Relaxed structures: Sc2AlN3

In Sc2AlN3, a fraction x of the Al atoms was replaced by In. Every composition used one cell of 12 atoms with 2 of these sites, and the atoms and the lattice relaxed.

Sc2InN3 (C2/m), relaxed in PBEsol (VASP):
{"group": "C2/m", "cell": {"a": 16.605, "b": 3.212, "c": 5.56, "beta": 109.14}, "sites": [["In", "4i", 0.086, 0.5, 0.9187], ["N", "2a", 0, 0, 0], ["N", "2d", 0, 0.5, 0.5], ["N", "4i", 0.1676, 0.5, 0.3466], ["N", "4i", 0.1718, 0, 0.8295], ["Sc", "4i", 0.083, 0, 0.4158], ["Sc", "4i", 0.2495, 0.5, 0.7479]]}
